Relaxed structures: CsPdBr3

Films of CsPdBr3 with (110) faces were cut to different thicknesses. Each has the bulk's composition, and bare surfaces. Indices refer to the conventional cell of the ordered crystal (C2/c). The in-plane lattice was held at the bulk's, and all atoms relaxed.

CsPdBr3 (C2/c), relaxed in PBEsol (Quantum ESPRESSO):
{"group": "C2/c", "cell": {"a": 7.438, "b": 12.132, "c": 7.535, "beta": 93.95}, "sites": [["Br", "4e", 0, 0.127, 0.25], ["Br", "8f", 0.2421, 0.4016, 0.3563], ["Cs", "4e", 0, 0.3446, 0.75], ["Pd", "4a", 0, 0, 0]]}

The (110) surface of CsPdBr3 (C2/c), 6.3 Å film, relaxed in r2SCAN (VASP):
10
Lattice="7.4762 -0.0079 0 -0.2824 7.2756 0 0 0 17.5066" pbc="T T F"
Br 5.03 3.259 6.505
Cs 5.491 6.905 6.819
Br 1.178 5.34 7.66
Br 2.14 2.003 7.842
Pd 0.271 3.311 8.753
Pd 4.009 3.307 8.753
Br 5.878 4.611 9.665
Br 6.84 1.273 9.846
Cs 2.245 6.984 10.687
Br 2.989 3.355 11.001

The (110) surface of CsPdBr3 (C2/c), 6.3 Å film, relaxed in PBEsol (Quantum ESPRESSO):
10
Lattice="7.5338 0.0105 0 -0.2668 7.11 0 0 0 17.5066" pbc="T T F"
Br 5.074 3.133 6.534
Cs 5.592 6.706 6.866
Br 1.161 5.271 7.702
Br 2.168 1.998 7.845
Pd 0.281 3.236 8.753
Pd 4.048 3.242 8.753
Br 5.928 4.486 9.662
Br 6.935 1.212 9.805
Cs 2.237 6.887 10.641
Br 3.022 3.35 10.972

The (110) surface of CsPdBr3 (C2/c), 12.7 Å film, relaxed in r2SCAN (VASP):
20
Lattice="7.4762 -0.0079 0 -0.2824 7.2756 0 0 0 23.8438" pbc="T T F"
Br 5.022 3.298 6.4
Cs 5.469 6.943 6.734
Br 1.224 5.378 7.595
Br 2.163 2.002 7.786
Pd 0.298 3.344 8.649
Pd 4.032 3.316 8.66
Br 5.902 4.659 9.54
Br 6.843 1.323 9.747
Br 3.047 3.298 10.925
Cs 2.151 6.926 10.864
Br 5.243 6.626 12.919
Cs 6.139 2.998 12.979
Br 1.728 1.326 14.097
Br 2.387 5.265 14.304
Pd 0.515 6.588 15.194
Pd 4.258 6.608 15.184
Br 6.409 0.647 16.058
Br 7.065 4.546 16.249
Cs 2.82 2.981 17.11
Br 3.267 6.626 17.444

The (110) surface of CsPdBr3 (C2/c), 12.7 Å film, relaxed in PBEsol (Quantum ESPRESSO):
20
Lattice="7.5338 0.0105 0 -0.2668 7.11 0 0 0 23.8438" pbc="T T F"
Br 5.069 3.214 6.503
Cs 5.624 6.788 6.85
Br 1.225 5.318 7.719
Br 2.206 2.002 7.883
Pd 0.325 3.282 8.739
Pd 4.089 3.264 8.745
Br 5.968 4.557 9.609
Br 6.957 1.276 9.804
Cs 2.211 6.823 10.888
Br 3.11 3.277 10.987
Br 5.268 6.443 12.856
Cs 6.166 2.897 12.956
Br 1.688 1.334 14.04
Br 2.41 5.162 14.235
Pd 0.519 6.427 15.105
Pd 4.289 6.456 15.099
Br 6.438 0.607 15.961
Br 7.153 4.402 16.125
Cs 2.753 2.931 16.993
Br 3.309 6.506 17.341

The (110) surface of CsPdBr3 (C2/c), 19.0 Å film, relaxed in r2SCAN (VASP):
30
Lattice="7.4762 -0.0079 0 -0.2824 7.2756 0 0 0 30.181" pbc="T T F"
Br 5.029 3.304 6.313
Cs 5.468 6.948 6.647
Br 1.232 5.39 7.515
Br 2.168 2.011 7.7
Pd 4.037 3.326 8.573
Pd 0.304 3.354 8.563
Br 5.907 4.668 9.453
Br 6.846 1.332 9.657
Br 3.051 3.308 10.838
Cs 2.14 6.932 10.794
Br 5.248 6.638 12.819
Cs 6.142 3.01 12.888
Br 1.786 1.359 14.033
Br 2.41 5.263 14.251
Pd 0.542 6.621 15.091
Pd 4.28 6.617 15.091
Br 6.433 0.696 15.93
Br 7.057 4.6 16.148
Cs 2.701 2.949 17.293
Br 3.312 6.597 17.362
Br 5.792 2.651 19.343
Cs 6.421 6.303 19.387
Br 1.997 4.628 20.524
Br 2.936 1.291 20.728
Pd 1.063 2.613 21.618
Pd 4.806 2.634 21.608
Br 6.675 3.948 22.481
Br 0.135 0.577 22.667
Cs 3.092 6.287 23.534
Br 3.814 2.655 23.868

The (110) surface of CsPdBr3 (C2/c), 19.0 Å film, relaxed in PBEsol (Quantum ESPRESSO):
30
Lattice="7.5338 0.0105 0 -0.2668 7.11 0 0 0 30.181" pbc="T T F"
Br 5.074 3.221 6.506
Cs 5.641 6.797 6.847
Br 1.24 5.329 7.732
Br 2.214 2.008 7.896
Pd 0.333 3.293 8.744
Pd 4.097 3.275 8.75
Br 5.976 4.572 9.607
Br 6.959 1.287 9.806
Cs 2.206 6.837 10.915
Br 3.122 3.293 10.995
Br 5.283 6.482 12.837
Cs 6.196 2.935 12.94
Br 1.76 1.382 14.065
Br 2.448 5.171 14.27
Pd 0.563 6.473 15.091
Pd 4.329 6.478 15.091
Br 6.478 0.675 15.911
Br 7.166 4.464 16.116
Cs 2.73 2.911 17.241
Br 3.376 6.474 17.344
Br 5.803 2.553 19.186
Cs 6.453 6.118 19.266
Br 1.967 4.558 20.375
Br 2.95 1.274 20.574
Pd 1.059 2.542 21.437
Pd 4.829 2.571 21.431
Br 6.712 3.838 22.285
Br 0.152 0.507 22.449
Cs 3.018 6.159 23.334
Br 3.852 2.625 23.675
